Relaxed structures: YSc2AlN4

Films of YSc2AlN4 with (010) faces were cut to different thicknesses. Each has the bulk's composition, and bare surfaces. Indices refer to the conventional cell of the ordered crystal (C2/m). On the hexagonal axes of the simpler crystal in which Al and Y aren't told apart, (010) is of the type {11-20}. The in-plane lattice was held at the bulk's, and all atoms relaxed.

The (010) surface of YSc2AlN4 (C2/m), 4.8 Å film, relaxed in PBE (Quantum ESPRESSO):
24
Lattice="5.5884 -0.0003 0 -1.7431 10.4701 0 0 0 16.1991" pbc="T T F"
N 1.434 1.139 6.525
Y 1.923 5.235 6.494
N 2.411 9.331 6.525
Sc 4.129 2.691 6.571
Sc -0.284 7.779 6.571
N -0.029 4.018 6.687
N 3.874 6.452 6.687
Al 0 0 6.77
Y 2.794 0 8.1
N 4.658 1.406 8.1
Sc 1.061 2.528 8.1
N 2.886 3.856 8.1
Al -0.872 5.235 8.1
N 0.959 6.614 8.1
Sc 2.784 7.942 8.1
N -0.813 9.064 8.1
Al 0 0 9.43
N -0.029 4.018 9.512
N 3.874 6.452 9.512
Sc 4.129 2.691 9.628
Sc -0.284 7.779 9.628
N 1.434 1.139 9.674
Y 1.923 5.235 9.706
N 2.411 9.331 9.674

The (010) surface of YSc2AlN4 (C2/m), 6.4 Å film, relaxed in PBE (Quantum ESPRESSO):
32
Lattice="5.5884 -0.0003 0 -1.7431 10.4701 0 0 0 17.7986" pbc="T T F"
Y 1.923 5.235 6.312
Sc 3.928 2.571 6.606
N -0.042 3.905 6.565
N 3.888 6.565 6.565
Sc -0.082 7.899 6.606
N 1.504 1.119 6.659
N 2.341 9.351 6.659
Al 0 0 7.069
Al -0.872 5.235 7.599
N 2.877 3.907 7.809
N 0.969 6.563 7.809
Sc 0.94 2.613 7.956
Sc 2.906 7.857 7.956
Y 2.794 0 8.092
N 4.658 1.406 8.092
N -0.813 9.064 8.092
N 0.059 3.828 9.707
Y 1.923 5.235 9.706
N 3.787 6.641 9.707
Sc 3.777 2.622 9.842
Sc 0.068 7.848 9.842
N 1.84 1.328 9.99
N 2.005 9.142 9.99
Al 0 0 10.2
Al -0.872 5.235 10.729
N 3.212 4.115 11.139
N 0.633 6.354 11.139
N 4.759 1.329 11.234
Sc 0.789 2.664 11.193
Sc 3.056 7.806 11.193
N -0.914 9.14 11.234
Y 2.794 0 11.486

The (010) surface of YSc2AlN4 (C2/m), 8.0 Å film, relaxed in PBE (Quantum ESPRESSO):
40
Lattice="5.5884 -0.0003 0 -1.7431 10.4701 0 0 0 19.3982" pbc="T T F"
Y 1.923 5.235 6.437
N 1.406 1.153 6.539
N 2.44 9.316 6.539
Sc 4.121 2.677 6.63
Sc -0.275 7.793 6.63
N -0.029 4.005 6.751
N 3.875 6.465 6.751
Al 0 0 6.926
Y 2.794 0 7.936
N 2.871 3.843 7.946
N 0.974 6.627 7.946
Sc 1.041 2.559 8.041
Sc 2.805 7.911 8.041
Al -0.872 5.235 8.101
N 4.713 1.333 8.175
N -0.868 9.137 8.175
Al 0 0 9.699
N 1.781 1.318 9.699
Sc 3.866 2.62 9.699
N -0.106 4.052 9.699
Y 1.923 5.235 9.699
N 3.951 6.418 9.699
Sc -0.021 7.85 9.699
N 2.064 9.152 9.699
N 4.713 1.333 11.223
N -0.868 9.137 11.223
Al -0.872 5.235 11.297
Sc 1.041 2.559 11.357
Sc 2.805 7.911 11.357
Y 2.794 0 11.462
N 2.871 3.843 11.452
N 0.974 6.627 11.452
Al 0 0 12.472
N -0.029 4.005 12.648
N 3.875 6.465 12.648
Sc 4.121 2.677 12.769
Sc -0.275 7.793 12.769
N 1.406 1.153 12.859
N 2.44 9.316 12.859
Y 1.923 5.235 12.961
